Relaxed structures: Mn3Cu4Ge2

The outermost plane of Cu on both faces of a (10-10) film of Mn3Cu4Ge2 was replaced by Ni, Pd or Au. The film has 18 atoms in its cell. They relaxed, at the in-plane lattice that an earlier step gave it.

A (10-10) film of Mn3Cu4Ge2, about 12 Å thick (on the ordered crystal's own axes), spin-polarized, relaxed in PBEsol:
18
Lattice="6.9023 0 0 0 2.7097 0 0 0 23.3632" pbc="T T F"
Mn 2.165 0 6.616
Ge 0.013 1.355 6.615
Cu 4.452 1.355 6.926
Mn 5.997 0 8.635
Cu 3.459 0 8.706
Cu 1.392 1.355 8.73
Cu 4.486 1.355 10.448
Ge 6.899 1.355 10.689
Mn 2.197 0 10.886
Mn 5.648 0 12.477
Ge 3.448 1.355 12.674
Cu 1.035 1.355 12.915
Cu 4.844 1.355 14.634
Cu 0.008 0 14.657
Mn 2.546 0 14.728
Cu 1.001 1.355 16.438
Mn 5.616 0 16.747
Ge 3.464 1.355 16.748

A (10-10) film of Mn3Cu4Ge2, about 12 Å thick (on the ordered crystal's own axes), spin-polarized, relaxed in r2SCAN:
18
Lattice="6.9023 0 0 0 2.7097 0 0 0 23.3632" pbc="T T F"
Mn 2.196 0 6.442
Ge 6.893 1.355 6.405
Cu 4.449 1.355 6.778
Mn 5.989 0 8.537
Cu 3.453 0 8.612
Cu 1.365 1.355 8.599
Cu 4.492 1.355 10.406
Ge 0.009 1.355 10.665
Mn 2.215 0 10.826
Mn 5.666 0 12.537
Ge 3.46 1.355 12.698
Cu 1.041 1.355 12.958
Cu 0.002 0 14.752
Mn 2.538 0 14.826
Cu 4.816 1.355 14.764
Cu 0.998 1.355 16.585
Mn 5.647 0 16.922
Ge 3.442 1.355 16.958

A (10-10) film of Mn3Cu4Ge2, about 12 Å thick (on the ordered crystal's own axes), with Ni for the outermost Cu, spin-polarized, relaxed in PBEsol:
18
Lattice="6.9023 0 0 0 2.7097 0 0 0 23.1325" pbc="T T F"
Mn 2.242 0 6.498
Ge 0.005 1.355 6.492
Ni 4.513 1.355 6.889
Mn 5.96 0 8.506
Cu 3.445 0 8.616
Cu 1.386 1.355 8.605
Cu 4.458 1.355 10.351
Ge 6.877 1.355 10.549
Mn 2.174 0 10.788
Mn 5.625 0 12.345
Ge 3.425 1.355 12.583
Cu 1.007 1.355 12.782
Cu 6.896 0 14.516
Cu 4.837 1.355 14.528
Mn 2.509 0 14.626
Ni 1.062 1.355 16.243
Mn 5.693 0 16.635
Ge 3.456 1.355 16.64

A (10-10) film of Mn3Cu4Ge2, about 12 Å thick (on the ordered crystal's own axes), with Ni for the outermost Cu, spin-polarized, relaxed in r2SCAN:
18
Lattice="6.9023 0 0 0 2.7097 0 0 0 23.1325" pbc="T T F"
Mn 2.332 0 6.305
Ge 6.884 1.355 6.257
Ni 4.513 1.355 6.745
Mn 5.935 0 8.406
Cu 1.343 1.355 8.441
Cu 3.426 0 8.53
Cu 4.46 1.355 10.314
Ge 6.886 1.355 10.52
Mn 2.183 0 10.729
Mn 5.634 0 12.404
Ge 3.435 1.355 12.613
Cu 1.009 1.355 12.818
Cu 6.877 0 14.603
Mn 2.484 0 14.726
Cu 4.794 1.355 14.692
Ni 1.062 1.355 16.388
Mn 5.783 0 16.827
Ge 3.433 1.355 16.876

A (10-10) film of Mn3Cu4Ge2, about 12 Å thick (on the ordered crystal's own axes), with Pd for the outermost Cu, spin-polarized, relaxed in PBEsol:
18
Lattice="6.9023 0 0 0 2.7097 0 0 0 23.1325" pbc="T T F"
Mn 2.157 0 6.471
Ge 0.033 1.355 6.464
Pd 4.464 1.355 6.652
Mn 5.997 0 8.511
Cu 3.453 0 8.603
Cu 1.4 1.355 8.604
Cu 4.473 1.355 10.346
Ge 6.892 1.355 10.556
Mn 2.191 0 10.777
Mn 5.642 0 12.355
Ge 3.441 1.355 12.576
Cu 1.021 1.355 12.787
Cu 0.002 0 14.53
Cu 4.852 1.355 14.529
Mn 2.546 0 14.621
Pd 1.013 1.355 16.48
Mn 5.608 0 16.661
Ge 3.484 1.355 16.669

A (10-10) film of Mn3Cu4Ge2, about 12 Å thick (on the ordered crystal's own axes), with Pd for the outermost Cu, spin-polarized, relaxed in r2SCAN:
18
Lattice="6.9023 0 0 0 2.7097 0 0 0 23.1325" pbc="T T F"
Ge 0.015 1.355 6.245
Mn 2.197 0 6.287
Pd 4.461 1.355 6.515
Mn 5.982 0 8.416
Cu 3.436 0 8.514
Cu 1.363 1.355 8.459
Cu 4.485 1.355 10.299
Ge 0.008 1.355 10.532
Mn 2.21 0 10.721
Mn 5.661 0 12.412
Ge 3.459 1.355 12.6
Cu 1.034 1.355 12.833
Cu 6.888 0 14.619
Mn 2.531 0 14.717
Cu 4.815 1.355 14.674
Pd 1.01 1.355 16.617
Mn 5.648 0 16.846
Ge 3.466 1.355 16.888

A (10-10) film of Mn3Cu4Ge2, about 12 Å thick (on the ordered crystal's own axes), with Au for the outermost Cu, spin-polarized, relaxed in PBEsol:
18
Lattice="6.9023 0 0 0 2.7097 0 0 0 23.1325" pbc="T T F"
Mn 2.103 0 6.456
Ge 0.046 1.355 6.47
Au 4.399 1.355 6.537
Mn 6.025 0 8.528
Cu 3.456 0 8.596
Cu 1.401 1.355 8.605
Cu 4.501 1.355 10.331
Ge 0.014 1.355 10.575
Mn 2.212 0 10.767
Mn 5.663 0 12.366
Ge 3.465 1.355 12.558
Cu 1.05 1.355 12.802
Cu 0.005 0 14.537
Cu 4.852 1.355 14.527
Mn 2.574 0 14.605
Au 0.948 1.355 16.595
Mn 5.554 0 16.676
Ge 3.497 1.355 16.663

A (10-10) film of Mn3Cu4Ge2, about 12 Å thick (on the ordered crystal's own axes), with Au for the outermost Cu, spin-polarized, relaxed in r2SCAN:
18
Lattice="6.9023 0 0 0 2.7097 0 0 0 23.1325" pbc="T T F"
Mn 2.12 0 6.296
Ge 0.025 1.355 6.26
Au 4.397 1.355 6.378
Mn 6.019 0 8.43
Cu 3.452 0 8.508
Cu 1.379 1.355 8.484
Cu 4.51 1.355 10.288
Ge 0.025 1.355 10.552
Mn 2.231 0 10.711
Mn 5.682 0 12.422
Ge 3.476 1.355 12.581
Cu 1.059 1.355 12.844
Cu 0.001 0 14.624
Cu 4.83 1.355 14.649
Mn 2.568 0 14.703
Mn 5.572 0 16.836
Au 0.946 1.355 16.754
Ge 3.476 1.355 16.872
